Relaxed structures: Pb6S5Se

In Pb6S5Se, one Pb atom in 12 (site 1 of 4) was replaced by Ge or In. All runs used one cell of 24 atoms, in which the atoms and the lattice relaxed.

Pb6S5Se (P2/m), relaxed in r2SCAN (VASP):
{"group": "P2/m", "cell": {"a": 7.357, "b": 4.248, "c": 10.406, "beta": 90.01}, "sites": [["Pb", "1c", 0, 0, 0.5], ["Pb", "1h", 0.5, 0.5, 0.5], ["Pb", "2m", 0.3381, 0, 0.831], ["Pb", "2n", 0.1714, 0.5, 0.1725], ["S", "1e", 0.5, 0.5, 0], ["S", "2m", 0.3334, 0, 0.3371], ["S", "2n", 0.1668, 0.5, 0.6664], ["Se", "1a", 0, 0, 0]]}

Pb6S5Se (P2/m), relaxed in PBEsol (GPAW):
{"group": "P2/m", "cell": {"a": 7.258, "b": 4.191, "c": 10.267, "beta": 90.01}, "sites": [["Pb", "1c", 0, 0, 0.5], ["Pb", "1h", 0.5, 0.5, 0.5], ["Pb", "2m", 0.3383, 0, 0.8308], ["Pb", "2n", 0.1717, 0.5, 0.1727], ["S", "1e", 0.5, 0.5, 0], ["S", "2m", 0.3334, 0, 0.3373], ["S", "2n", 0.1668, 0.5, 0.6665], ["Se", "1a", 0, 0, 0]]}

Ge substituting for Pb (site 1 of 4) in Pb6S5Se (P2/m), 1 in 12, relaxed in r2SCAN (VASP):
24
Lattice="-7.3409 4.2802 0.0218 7.3267 4.2557 -0.006 0.0267 -4.2872 -10.3484" pbc="T T T"
S -3.633 -2.042 -10.325
S 3.68 -2.024 -10.348
Se -0.047 -0.007 -10.295
Se 7.308 -0.012 -10.334
Pb 1.276 -2.196 -8.575
Pb -2.458 -0.102 -8.619
Pb 4.913 -0.077 -8.599
Pb 1.269 2.098 -8.568
S -1.253 -2.022 -6.957
S 2.425 -0.002 -6.831
S -1.056 2.307 -6.722
S 2.238 4.201 -6.701
Ge 0.181 3.92 -5.286
Pb 0.031 -0.129 -5.201
Pb 3.755 2.036 -5.216
Pb -3.692 2.129 -5.109
S 1.14 2.312 -3.624
S 4.842 4.277 -3.455
S -6.053 2.248 -3.376
S -2.519 4.253 -3.429
Pb -1.243 2.134 -1.853
Pb -4.825 4.208 -1.753
Pb 2.463 4.213 -1.811
Pb -1.263 6.372 -1.798

Ge substituting for Pb (site 1 of 4) in Pb6S5Se (P2/m), 1 in 12, relaxed in PBEsol (GPAW):
24
Lattice="-7.2224 4.1939 0.0052 7.2173 4.185 0.0007 0.0058 -4.1966 -10.193" pbc="T T T"
S -3.603 -1.999 -10.184
S 3.61 -2.04 -10.191
Se -0.054 0.01 -10.144
Pb -2.452 -0.068 -8.457
Pb 4.817 -0.053 -8.457
Pb 1.245 -2.145 -8.433
Pb 1.236 2.083 -8.429
S -1.217 -2.052 -6.811
S 2.393 0.012 -6.747
S -1.088 2.267 -6.646
S 2.218 4.168 -6.617
Ge 0.094 3.947 -5.155
Pb 0.011 -0.103 -5.111
Pb 3.665 2.033 -5.125
Pb -3.631 2.077 -5.072
S 1.116 2.268 -3.543
S -2.389 4.186 -3.461
S -2.437 0.019 -3.418
S -5.997 2.134 -3.382
Pb -1.228 2.094 -1.81
Pb -4.744 4.138 -1.762
Pb 2.418 4.146 -1.763
Pb -1.238 6.247 -1.786
Se -0.009 0.021 -0.014

In substituting for Pb (site 1 of 4) in Pb6S5Se (P2/m), 1 in 12, relaxed in r2SCAN (VASP):
{"group": "C2/m", "cell": {"a": 14.678, "b": 8.462, "c": 12.651, "beta": 125.38}, "sites": [["In", "2d", 0, 0.5, 0.5], ["Pb", "2c", 0, 0, 0.5], ["Pb", "4f", 0.25, 0.25, 0.5], ["Pb", "4i", 0.1636, 0.5, 0.1676], ["Pb", "4i", 0.1707, 0, 0.1738], ["Pb", "8j", 0.0771, 0.2524, 0.8256], ["S", "4g", 0, 0.2622, 0], ["S", "4i", 0.081, 0.5, 0.3479], ["S", "4i", 0.0855, 0, 0.3365], ["S", "8j", 0.1577, 0.2668, 0.6578], ["Se", "4i", 0.2498, 0, 0.9956]]}

In substituting for Pb (site 1 of 4) in Pb6S5Se (P2/m), 1 in 12, relaxed in PBEsol (GPAW):
{"group": "C2/m", "cell": {"a": 14.479, "b": 8.336, "c": 12.484, "beta": 125.35}, "sites": [["In", "2d", 0, 0.5, 0.5], ["Pb", "2c", 0, 0, 0.5], ["Pb", "4f", 0.25, 0.25, 0.5], ["Pb", "4i", 0.166, 0.5, 0.1717], ["Pb", "4i", 0.1679, 0, 0.1708], ["Pb", "8j", 0.0771, 0.2522, 0.826], ["S", "4g", 0, 0.2601, 0], ["S", "4i", 0.0819, 0.5, 0.3474], ["S", "4i", 0.0852, 0, 0.3362], ["S", "8j", 0.159, 0.2645, 0.6591], ["Se", "4i", 0.2494, 0, 0.9952]]}
